Tetragonal Pt8Te from first principles

The starting structure is a calculated one from the Alexandria database (agm003267223).

Method
We optimised the atoms and lattice with plane-wave r2SCAN in our DFT code, keeping the symmetry. We then ran the hybrid HSE06 (our DFT code) on the result. For comparison we relaxed it with PBEsol (our DFT code) and the machine-learned potential PET-OMat-S.

Computing times, on virtual CPUs of a shared AMD EPYC server
Method | k-points | One run
r2SCAN (our DFT code) | 9×9×9 | 94 s on 1 CPU
r2SCAN (VASP) | 9×9×9 | not given
PBEsol (our DFT code) | 9×9×9 | 66 s on 1 CPU
mBEEF (VASP) | 9×9×9 | not given
r2SCAN+SOC (our DFT code) | 9×9×9 | 1.8 min on 2 CPUs
HSE06 (our DFT code) | 9×9×9 | 61 s on 16 CPUs
PET-OMat-S | n/a | under 1 s on 1 CPU
One run is the wall time to compute the 9-atom cell from scratch, at fixed geometry with those k-points, plus any analysis of its bands, orbitals and charges, which differs between methods.

HSE06 tends to make a metal's bands too wide and its moments too large, so a GGA is often nearer to measurement. The density of states is a broadened average over interpolated bands, and can be 20% or more from the value at the Fermi level itself.

Properties
Property | r2SCAN | HSE06 | PBEsol | PET-OMat-S
Formation energy (eV/atom) | 0.033 | n/a | 0.009 | 0.013
Volume per atom (Å³) | 15.98 | n/a | 15.71 | 16.34
Bulk modulus (GPa) | n/a | n/a | 249 | 205
Density of states at E_F (states/eV per atom) | 0.90 | 0.71 | 0.93 | n/a
Shear modulus (GPa) | n/a | n/a | 55 | 26
Debye temperature from elasticity (K) | n/a | n/a | 225 | 155
Highest phonon at Γ (cm⁻¹) | n/a | n/a | 160 | 148

It has no band gap in r2SCAN, and the states at the Fermi level are mainly Pt d. It has none in HSE06 either.

Stability
At 0 K, PBEsol finds no imaginary vibration at the zone centre. In r2SCAN it is unstable against its elements.

Structure
data_Pt8Te
_symmetry_space_group_name_H-M 'I4/mmm'
_symmetry_Int_Tables_number 139
_cell_length_a 8.507
_cell_length_b 8.507
_cell_length_c 3.974
_cell_angle_alpha 90
_cell_angle_beta 90
_cell_angle_gamma 90
loop_
_atom_site_label
_atom_site_fract_x
_atom_site_fract_y
_atom_site_fract_z
Te1 0 0 0
Pt1 0.3316 0.3316 0
Pt2 0 0.3348 0